Relaxed structures: Ge3Si3N8

The amount of Al in Ge3Si3N8 was varied, by putting it in place of one Ge atom (site 3 of 3) in cells of 56 and 28 atoms. In each cell the atoms and the lattice relaxed.

Al substituting for Ge (site 3 of 3) in Ge3Si3N8 (Pm), 8.33% Al, spin-polarized, relaxed in PBE:
56
Lattice="-3.9717 0 -6.8629 -3.9311 -6.0261 6.8394 -3.9311 6.0261 6.8394" pbc="T T T"
N -5.057 -1.507 -4.562
N -5.059 1.511 -4.566
Ge -4.168 0.007 -4.058
N -3.958 0 -2.213
Si -2.325 -0.001 -1.607
Si -5.366 -3.014 -1.173
Si -5.366 0.001 -1.173
Si -5.356 3.015 -1.173
N -5.394 -1.507 -0.223
N -5.397 1.506 -0.223
N -2.454 -0.001 0.119
Ge -2.517 -1.507 1.143
Ge -2.511 1.53 1.121
Si -5.601 -4.521 1.531
Si -5.6 -1.507 1.533
Si -5.601 1.508 1.531
Si -5.593 4.52 1.541
N -6.398 -3.016 1.981
N -6.398 0.002 1.981
N -6.412 3.012 1.975
N -4 -1.507 2.247
N -3.997 1.519 2.242
N -8.978 -1.507 2.254
N -8.99 1.502 2.273
Ge -8.101 -2.995 2.775
Ge -8.101 -0.018 2.775
Ge -8.099 3.006 2.781
Ge -3.714 -4.526 4.09
Ge -3.726 -1.507 4.096
Ge -3.714 1.513 4.09
Ge -3.722 4.52 4.077
N -7.887 -3.023 4.621
N -7.887 0.009 4.621
N -7.889 3.013 4.626
N -2.823 -3.013 4.668
N -2.823 0 4.668
N -2.821 3.017 4.674
N -5.46 -4.528 4.751
N -5.47 -1.507 4.756
N -5.46 1.515 4.751
N -5.462 4.52 4.782
Si -6.26 -3.022 5.245
Si -6.26 0.008 5.245
Si -6.256 3.014 5.232
Si -9.287 -0.002 5.666
N -9.329 -1.507 6.62
N -9.329 1.507 6.617
N -6.398 -3.014 6.943
N -6.398 0.001 6.943
N -6.385 3.014 6.958
Al -6.45 -1.507 7.973
Ge -6.443 1.483 7.96
N -10.343 0.001 8.815
N -7.941 -1.507 9.092
N -7.929 1.494 9.081
N -6.752 -0.004 11.513

Al substituting for Ge (site 3 of 3) in Ge3Si3N8 (Pm), 16.7% Al, spin-polarized, relaxed in PBE:
28
Lattice="0 6.0249 0 3.9337 0 -6.8505 -7.9039 -3.0124 -0.0211" pbc="T T T"
N 1.462 -0.001 -6.736
N 1.462 3.013 -6.736
Ge 1.436 1.506 -5.744
Al 1.425 4.519 -5.707
Si -1.658 -1.506 -5.31
Si -1.668 1.506 -5.321
N -2.465 0.001 -4.867
N -2.465 3.012 -4.867
N -5.047 -1.506 -4.575
N -5.039 1.506 -4.583
N -0.059 1.506 -4.609
N -0.072 4.519 -4.593
Ge -4.166 0.013 -4.067
Ge -4.166 2.999 -4.067
Ge 0.213 1.506 -2.755
Ge 0.197 4.519 -2.758
N -3.958 -0.006 -2.216
N 1.107 -0.001 -2.175
N -3.958 3.019 -2.216
N 1.107 3.014 -2.175
N -1.535 1.506 -2.099
N -1.538 4.519 -2.063
Si -2.33 0.003 -1.584
Si -2.33 3.009 -1.584
Si -5.364 -0.002 -1.175
Si -5.364 3.015 -1.175
N -5.408 -1.506 -0.221
N -5.403 1.506 -0.225
